MoNi9Al2 (P4/mmm)

The starting structure is a calculated one, made by putting other elements into a structure from the Materials Project or the Crystallography Open Database and relaxing it with the learned potential PET-OMat.

Structure relaxed by PBEsol in our DFT code. Also run on that structure: the hybrid HSE03 (our DFT code). Relaxed separately: the machine-learned potential MACE-MPA-0 and the hybrid HSE06 (our DFT code).

Computing times, on virtual CPUs of a shared AMD EPYC server
Method | k-points | One run
PBEsol (our DFT code) | 9×9×3 | 38 s on 1 CPU
MVS (VASP) | 9×9×3 | not given
r2SCAN (VASP) | 9×9×3 | not given
HSE03 (our DFT code) | 9×9×3 | 79 s on 8 CPUs
HSE06 (our DFT code) | 9×9×3 | 1.7 min on 12 CPUs
MACE-MPA-0 | n/a | under 1 s on 1 CPU
PBEsol+DMFT (w2dynamics) | 10×10×4 | not given
One run is the wall time to compute the 12-atom cell from scratch, at fixed geometry with those k-points, plus any analysis of its bands, orbitals and charges, which differs between methods. DMFT's k-points and times are for primitive cells, which can have fewer atoms, and one run covers its bands and all the iterations of its loop.

The properties listed below are for a state with no moment on Ni. HSE03 tends to make a metal's bands too wide and its moments too large, so a GGA is often nearer to measurement. HSE06 tends to make a metal's bands too wide and its moments too large, so a GGA is often nearer to measurement. HSE03 is the screened hybrid HSE with about the range that was first printed for it, which is shorter than HSE06's. The density of states is a broadened average over interpolated bands, and can be 20% or more from the value at the Fermi level itself.

data_MoNi9Al2
_symmetry_space_group_name_H-M 'P4/mmm'
_symmetry_Int_Tables_number 123
_cell_length_a 3.546
_cell_length_b 3.546
_cell_length_c 10.572
_cell_angle_alpha 90
_cell_angle_beta 90
_cell_angle_gamma 90
loop_
_atom_site_label
_atom_site_fract_x
_atom_site_fract_y
_atom_site_fract_z
Al1 0 0 0.3392
Ni1 0.5 0.5 0
Ni2 0 0.5 0.5
Ni3 0.5 0.5 0.334
Ni4 0 0.5 0.1667
Mo1 0 0 0

Method | Formation energy (eV/atom) | Bulk modulus (GPa) | Density of states within 0.4 eV of E_F (states/eV per atom) | Shear modulus (GPa)
PBEsol | −0.354 | 220 | 0.68 | 106
MACE-MPA-0 | −0.329 | 197 | n/a | 98
HSE03 | n/a | n/a | 0.40 | n/a
HSE06 | −0.246 | n/a | 0.32 | n/a

At 0 K, PBEsol finds no imaginary vibration at the zone centre.